Relaxed structures: Mg6Ga5Al

One point defect at a time was put into Mg6Ga5Al: Mg vacancy (next to 2 Al, 6 Ga and 4 Mg); Ga vacancy (site 1 of 3); Ga vacancy (site 3 of 3). The perfect cell has 36 atoms. Its lattice was held, and the atoms relaxed.

Mg6Ga5Al (Immm), relaxed in PBEsol:
{"group": "Immm", "cell": {"a": 4.249, "b": 8.16, "c": 12.788}, "sites": [["Al", "2c", 0, 0, 0.5], ["Ga", "2b", 0, 0.5, 0.5], ["Ga", "4i", 0, 0, 0.1747], ["Ga", "4j", 0, 0.5, 0.155], ["Mg", "4g", 0, 0.2365, 0], ["Mg", "8l", 0, 0.257, 0.3324]]}

A neutral Mg vacancy (next to 2 Al, 6 Ga and 4 Mg) in Mg6Ga5Al (Immm), 36-atom cell, relaxed in r2SCAN:
{"group": "Imm2", "cell": {"a": 12.743, "b": 12.788, "c": 8.158}, "sites": [["Al", "2a", 0, 0, 0.6664], ["Al", "4c", 0.1671, 0.5, 0.1726], ["Ga", "2a", 0, 0, 0.1675], ["Ga", "4c", 0.1595, 0.5, 0.6629], ["Ga", "4d", 0, 0.3331, 0.661], ["Ga", "4d", 0, 0.3439, 0.1707], ["Ga", "8e", 0.1672, 0.1752, 0.1672], ["Ga", "8e", 0.1677, 0.1552, 0.6665], ["Mg", "2b", 0, 0.5, 0.4216], ["Mg", "4c", 0.1669, 0, 0.9329], ["Mg", "4c", 0.1693, 0, 0.4007], ["Mg", "4d", 0, 0.1676, 0.4121], ["Mg", "4d", 0, 0.1688, 0.9203], ["Mg", "8e", 0.1546, 0.3436, 0.9104], ["Mg", "8e", 0.1707, 0.3284, 0.4244]]}

A neutral Mg vacancy (next to 2 Al, 6 Ga and 4 Mg) in Mg6Ga5Al (Immm), 36-atom cell, relaxed in PBEsol:
{"group": "Imm2", "cell": {"a": 12.747, "b": 12.788, "c": 8.16}, "sites": [["Al", "2a", 0, 0, 0.6664], ["Al", "4c", 0.1668, 0.5, 0.1734], ["Ga", "2a", 0, 0, 0.1674], ["Ga", "4c", 0.1597, 0.5, 0.662], ["Ga", "4d", 0, 0.3312, 0.6596], ["Ga", "4d", 0, 0.344, 0.1718], ["Ga", "8e", 0.1672, 0.1565, 0.6666], ["Ga", "8e", 0.1681, 0.1754, 0.1672], ["Mg", "2b", 0, 0.5, 0.4227], ["Mg", "4c", 0.167, 0, 0.9323], ["Mg", "4c", 0.1693, 0, 0.4016], ["Mg", "4d", 0, 0.1674, 0.4106], ["Mg", "4d", 0, 0.1685, 0.9217], ["Mg", "8e", 0.1538, 0.3443, 0.9108], ["Mg", "8e", 0.1708, 0.3282, 0.4238]]}

A neutral Ga vacancy (site 1 of 3) in Mg6Ga5Al (Immm), 36-atom cell, relaxed in r2SCAN:
{"group": "Immm", "cell": {"a": 8.158, "b": 12.743, "c": 12.788}, "sites": [["Al", "2c", 0, 0, 0.5], ["Al", "4h", 0, 0.3337, 0.5], ["Ga", "4g", 0, 0.1757, 0], ["Ga", "4i", 0, 0, 0.2026], ["Ga", "4j", 0, 0.5, 0.3634], ["Ga", "8l", 0, 0.1682, 0.3406], ["Ga", "8l", 0, 0.321, 0.1677], ["Mg", "4e", 0.2077, 0, 0], ["Mg", "8m", 0.2094, 0.5, 0.1606], ["Mg", "8n", 0.2433, 0.3312, 0], ["Mg", "16o", 0.2498, 0.1625, 0.1699]]}

A neutral Ga vacancy (site 1 of 3) in Mg6Ga5Al (Immm), 36-atom cell, relaxed in PBEsol:
{"group": "Immm", "cell": {"a": 8.16, "b": 12.747, "c": 12.788}, "sites": [["Al", "2c", 0, 0, 0.5], ["Al", "4h", 0, 0.3325, 0.5], ["Ga", "4g", 0, 0.1731, 0], ["Ga", "4i", 0, 0, 0.1997], ["Ga", "4j", 0, 0.5, 0.3598], ["Ga", "8l", 0, 0.1673, 0.3424], ["Ga", "8l", 0, 0.322, 0.1708], ["Mg", "4e", 0.2135, 0, 0], ["Mg", "8m", 0.2118, 0.5, 0.1609], ["Mg", "8n", 0.2384, 0.3323, 0], ["Mg", "16o", 0.2485, 0.163, 0.1695]]}

A neutral Ga vacancy (site 3 of 3) in Mg6Ga5Al (Immm), 36-atom cell, relaxed in r2SCAN:
{"group": "Imm2", "cell": {"a": 8.158, "b": 12.743, "c": 12.788}, "sites": [["Al", "2b", 0, 0.5, 0.5251], ["Al", "4d", 0, 0.1704, 0.4952], ["Ga", "2a", 0, 0, 0.6388], ["Ga", "2a", 0, 0, 0.9827], ["Ga", "2b", 0, 0.5, 0.1522], ["Ga", "2b", 0, 0.5, 0.8077], ["Ga", "4d", 0, 0.1385, 0.8249], ["Ga", "4d", 0, 0.1821, 0.1875], ["Ga", "4d", 0, 0.3212, 0.3478], ["Ga", "4d", 0, 0.3314, 0.6497], ["Ga", "4d", 0, 0.3326, 0.0126], ["Mg", "4c", 0.2017, 0, 0.1802], ["Mg", "4c", 0.2115, 0.5, 0.3362], ["Mg", "4c", 0.2427, 0.5, 0.9829], ["Mg", "8e", 0.2162, 0.3209, 0.8318], ["Mg", "8e", 0.2302, 0.1636, 0.0073], ["Mg", "8e", 0.247, 0.1584, 0.6647]]}

A neutral Ga vacancy (site 3 of 3) in Mg6Ga5Al (Immm), 36-atom cell, relaxed in PBEsol:
{"group": "Imm2", "cell": {"a": 8.16, "b": 12.747, "c": 12.788}, "sites": [["Al", "2b", 0, 0.5, 0.5186], ["Al", "4d", 0, 0.1749, 0.4966], ["Ga", "2a", 0, 0, 0.6542], ["Ga", "2a", 0, 0, 0.9848], ["Ga", "2b", 0, 0.5, 0.1522], ["Ga", "2b", 0, 0.5, 0.8178], ["Ga", "4d", 0, 0.1488, 0.8258], ["Ga", "4d", 0, 0.1802, 0.1842], ["Ga", "4d", 0, 0.3273, 0.3464], ["Ga", "4d", 0, 0.3339, 0.653], ["Ga", "4d", 0, 0.3379, 0.0065], ["Mg", "4c", 0.2091, 0, 0.1787], ["Mg", "4c", 0.2236, 0.5, 0.3338], ["Mg", "4c", 0.24, 0, 0.4847], ["Mg", "8e", 0.2264, 0.3238, 0.832], ["Mg", "8e", 0.2299, 0.1639, 0.0058], ["Mg", "8e", 0.2498, 0.1608, 0.6643]]}
